Relaxed structures: ZnHgS2

Biaxial strain was applied to ZnHgS2 in the (001) plane. Positive strain is tensile. Indices refer to the conventional cell of the ordered crystal (Pmn21). The atoms and the rest of the lattice relaxed, so that the only stress is the imposed one.

ZnHgS2 (Pmn21), relaxed in HSE06:
{"group": "Pmn2_1", "cell": {"a": 4.011, "b": 7.006, "c": 6.813}, "sites": [["Hg", "2a", 0, 0.9189, 0.8118], ["S", "2a", 0, 0.5498, 0.8185], ["S", "2a", 0, 0.905, 0.1933], ["Zn", "2a", 0, 0.5665, 0.1764]]}

ZnHgS2 (Pmn21), relaxed in PBEsol:
{"group": "Pmn2_1", "cell": {"a": 3.965, "b": 7.003, "c": 6.647}, "sites": [["Hg", "2a", 0, 0.9314, 0.8253], ["S", "2a", 0, 0.5626, 0.8035], ["S", "2a", 0, 0.8875, 0.2085], ["Zn", "2a", 0, 0.554, 0.1627]]}

ZnHgS2 (Pmn21), relaxed in r2SCAN:
{"group": "Pmn2_1", "cell": {"a": 3.999, "b": 7.081, "c": 6.63}, "sites": [["Hg", "2a", 0, 0.9305, 0.8243], ["S", "2a", 0, 0.5634, 0.7996], ["S", "2a", 0, 0.8847, 0.2151], ["Zn", "2a", 0, 0.5541, 0.161]]}

ZnHgS2 (Pmn21), -1.5% biaxial strain in the (001) plane, relaxed in HSE06:
{"group": "Pmn2_1", "cell": {"a": 3.951, "b": 6.908, "c": 6.955}, "sites": [["Hg", "2a", 0, 0.9065, 0.1975], ["S", "2a", 0, 0.5372, 0.166], ["S", "2a", 0, 0.9173, 0.8235], ["Zn", "2a", 0, 0.5766, 0.813]]}

ZnHgS2 (Pmn21), -1.5% biaxial strain in the (001) plane, relaxed in PBEsol:
{"group": "Pmn2_1", "cell": {"a": 3.906, "b": 6.898, "c": 6.845}, "sites": [["Hg", "2a", 0, 0.9066, 0.8027], ["S", "2a", 0, 0.5387, 0.8327], ["S", "2a", 0, 0.9119, 0.179], ["Zn", "2a", 0, 0.5742, 0.1857]]}

ZnHgS2 (Pmn21), -1.5% biaxial strain in the (001) plane, relaxed in r2SCAN:
{"group": "Pmn2_1", "cell": {"a": 3.937, "b": 6.976, "c": 6.845}, "sites": [["Hg", "2a", 0, 0.9008, 0.7971], ["S", "2a", 0, 0.5358, 0.8336], ["S", "2a", 0, 0.9132, 0.181], ["Zn", "2a", 0, 0.5782, 0.1882]]}

ZnHgS2 (Pmn21), -0.75% biaxial strain in the (001) plane, relaxed in HSE06:
{"group": "Pmn2_1", "cell": {"a": 3.981, "b": 6.96, "c": 6.883}, "sites": [["Hg", "2a", 0, 0.9146, 0.8088], ["S", "2a", 0, 0.5449, 0.8249], ["S", "2a", 0, 0.9096, 0.1863], ["Zn", "2a", 0, 0.5698, 0.1801]]}

ZnHgS2 (Pmn21), -0.75% biaxial strain in the (001) plane, relaxed in PBEsol:
{"group": "Pmn2_1", "cell": {"a": 3.935, "b": 6.95, "c": 6.755}, "sites": [["Hg", "2a", 0, 0.9215, 0.8159], ["S", "2a", 0, 0.5522, 0.8165], ["S", "2a", 0, 0.898, 0.1952], ["Zn", "2a", 0, 0.5618, 0.1724]]}

ZnHgS2 (Pmn21), -0.75% biaxial strain in the (001) plane, relaxed in r2SCAN:
{"group": "Pmn2_1", "cell": {"a": 3.967, "b": 7.03, "c": 6.747}, "sites": [["Hg", "2a", 0, 0.919, 0.8134], ["S", "2a", 0, 0.5518, 0.8143], ["S", "2a", 0, 0.8964, 0.2002], ["Zn", "2a", 0, 0.563, 0.1721]]}

ZnHgS2 (Pmn21), +0.75% biaxial strain in the (001) plane, relaxed in HSE06:
{"group": "Pmn2_1", "cell": {"a": 4.042, "b": 7.066, "c": 6.729}, "sites": [["Hg", "2a", 0, 0.9241, 0.8157], ["S", "2a", 0, 0.5557, 0.811], ["S", "2a", 0, 0.8994, 0.2016], ["Zn", "2a", 0, 0.5627, 0.1717]]}

ZnHgS2 (Pmn21), +0.75% biaxial strain in the (001) plane, relaxed in PBEsol:
{"group": "Pmn2_1", "cell": {"a": 3.995, "b": 7.056, "c": 6.565}, "sites": [["Hg", "2a", 0, 0.9339, 0.8269], ["S", "2a", 0, 0.5664, 0.7978], ["S", "2a", 0, 0.884, 0.2151], ["Zn", "2a", 0, 0.5525, 0.1602]]}

ZnHgS2 (Pmn21), +0.75% biaxial strain in the (001) plane, relaxed in r2SCAN:
{"group": "Pmn2_1", "cell": {"a": 4.027, "b": 7.136, "c": 6.556}, "sites": [["Hg", "2a", 0, 0.9321, 0.8248], ["S", "2a", 0, 0.5664, 0.7951], ["S", "2a", 0, 0.882, 0.2206], ["Zn", "2a", 0, 0.5534, 0.1595]]}

ZnHgS2 (Pmn21), +1.5% biaxial strain in the (001) plane, relaxed in HSE06:
{"group": "Pmn2_1", "cell": {"a": 4.072, "b": 7.118, "c": 6.661}, "sites": [["Hg", "2a", 0, 0.9258, 0.8162], ["S", "2a", 0, 0.5586, 0.8068], ["S", "2a", 0, 0.8969, 0.2068], ["Zn", "2a", 0, 0.5618, 0.1702]]}

ZnHgS2 (Pmn21), +1.5% biaxial strain in the (001) plane, relaxed in PBEsol:
{"group": "Pmn2_1", "cell": {"a": 4.025, "b": 7.108, "c": 6.5}, "sites": [["Hg", "2a", 0, 0.9335, 0.825], ["S", "2a", 0, 0.5675, 0.7954], ["S", "2a", 0, 0.8834, 0.2187], ["Zn", "2a", 0, 0.5535, 0.1609]]}

ZnHgS2 (Pmn21), +1.5% biaxial strain in the (001) plane, relaxed in r2SCAN:
{"group": "Pmn2_1", "cell": {"a": 4.057, "b": 7.189, "c": 6.497}, "sites": [["Hg", "2a", 0, 0.9308, 0.8215], ["S", "2a", 0, 0.5666, 0.7939], ["S", "2a", 0, 0.8824, 0.2234], ["Zn", "2a", 0, 0.5552, 0.1612]]}

ZnHgS2 (Pmn21), +1.5% biaxial strain in the (001) plane, other dimensions held, relaxed in HSE06:
{"group": "Pmn2_1", "cell": {"a": 4.072, "b": 7.118, "c": 6.809}, "sites": [["Hg", "2a", 0, 0.9235, 0.8148], ["S", "2a", 0, 0.5544, 0.8139], ["S", "2a", 0, 0.9022, 0.1974], ["Zn", "2a", 0, 0.5649, 0.1739]]}

ZnHgS2 (Pmn21), +1.5% biaxial strain in the (001) plane, other dimensions held, relaxed in PBEsol:
{"group": "Pmn2_1", "cell": {"a": 4.025, "b": 7.108, "c": 6.649}, "sites": [["Hg", "2a", 0, 0.9278, 0.8193], ["S", "2a", 0, 0.56, 0.8064], ["S", "2a", 0, 0.8921, 0.2061], ["Zn", "2a", 0, 0.5593, 0.1682]]}

ZnHgS2 (Pmn21), +1.5% biaxial strain in the (001) plane, other dimensions held, relaxed in r2SCAN:
{"group": "Pmn2_1", "cell": {"a": 4.057, "b": 7.189, "c": 6.615}, "sites": [["Hg", "2a", 0, 0.9275, 0.8188], ["S", "2a", 0, 0.5614, 0.8016], ["S", "2a", 0, 0.8883, 0.2138], ["Zn", "2a", 0, 0.5587, 0.1658]]}
